Computed properties of KCuC2N2 (R-3m)

KCuC2N2 was derived from NaAgC2N2 (C2/c) by replacing Na by K, then replacing Ag by Cu.

We optimised the atoms and lattice with plane-wave HSE06 in VASP, keeping the symmetry. We then ran TASK (GPAW) on the result. For comparison we relaxed it with r2SCAN (VASP) and PBEsol (GPAW).

Computing times, on virtual CPUs of a shared Intel Xeon server
Method | k-points | One run
HSE06 (VASP) | 4×4×4 | not given
PBEsol (GPAW) | 7×7×7 | 2.3 min on 8 CPUs
r2SCAN (VASP) | 7×7×7 | not given
TASK (GPAW) | 7×7×7 | 13 min on 6 CPUs
HSE06+BSE (VASP) | 7×7×7 | not given
One run is the wall time to compute the 6-atom cell from scratch, at fixed geometry with those k-points, plus any analysis of its bands, orbitals and charges, which differs between methods. Semilocal runs correct the energies, forces and stresses of HSE06 (VASP) for a coarse k-mesh, and a single run's time leaves them out. The time of a method with +BSE in its name includes its semilocal bands and screening, but not the run whose gap it borrows.

A machine-learned potential finds that this structure, once disturbed, distorts and gains at least 9 meV per atom. The formation energy's elemental references include diamond-cubic C. TASK is a meta-GGA for band gaps, whose exchange depends strongly on the kinetic energy density, with LDA correlation. The HSE06 k-mesh is coarse, which can put its gap about 0.05 eV off.

The crystal is trigonal (R-3m). Its primitive cell in fractional coordinates:
a, b, c = 4.36, 4.36, 9.276 Å; α, β, γ = 90°, 76.41°, 60°
C 0.3612 0.5694 0.2082
C 0.6388 0.4306 0.7918
N 0.2743 0.6129 0.3386
N 0.7257 0.3871 0.6614
K 0.5 0 0.5
Cu 0.5 0.5 0

K has 6 N at 2.90 Å.

Property | HSE06 | r2SCAN | TASK | PBEsol
Band gap (eV) | 4.62 | 3.15 | 4.13 | 2.92
Formation energy (eV/atom) | −0.103 | −0.134 | n/a | 0.039
Volume per atom (Å³) | 24.50 | 22.39 | n/a | 22.19
Harmonic-mean electron mass (m_e) | 0.992 | 0.918 | 1.202 | 0.912
Harmonic-mean hole mass (m_e) | 4.69 | 4.62 | n/a | 4.63

In HSE06 the gap is indirect; the conduction edge is mainly N p and Cu p. In VASP, PBEsol gives a volume per atom of 22.75 Å³ (while in GPAW it gives 22.19 Å³). mBJ in the program VASP has no result, as it failed a test of convergence. Excitons were added by the Bethe-Salpeter equation (HSE06+BSE, in VASP), on PBEsol bands moved rigidly to the gap of HSE06. In tests, such excitons' binding energies lay up to 35% above those of published calculations. The ions are held still. In a polar crystal their screening weakens the real binding, at times severalfold if it is well under 1 eV. HSE06's gap is often 1 to 3 eV too narrow in a wide-gap crystal, and about 1 eV in a thin film, which puts the excitons too low by as much, and an index up to 15% too high. In HSE06+BSE, the lowest direct exciton's binding energy is 2.33 eV and the lowest bright exciton's energy is 2.37 eV. The binding energy counts from the smallest direct gap, and that exciton is dark or weak.

At 0 K, PBEsol in the program VASP finds almost no stiffness against one strain, though local-orbital PBEsol in the program SIESTA finds no imaginary vibration at the zone centre.